Relaxed structures: LiFeP

In LiFeP, one Fe atom in 8 was replaced by Mn, Cu or Mo. All runs used one cell of 24 atoms, in which the atoms and the lattice relaxed.

Cu substituting for Fe in LiFeP (P4/nmm), 1 in 8, relaxed in PBEsol (GPAW):
{"group": "I-4m2", "cell": {"a": 7.329, "c": 11.751}, "sites": [["Cu", "2a", 0, 0, 0], ["Fe", "2b", 0, 0, 0.5], ["Fe", "4f", 0, 0.5, 0.0031], ["Fe", "8g", 0.2458, 0.2458, 0], ["Li", "8i", 0, 0.2438, 0.3281], ["Li", "8i", 0, 0.2553, 0.8257], ["P", "8i", 0, 0.2524, 0.602], ["P", "8i", 0, 0.2614, 0.1098]]}
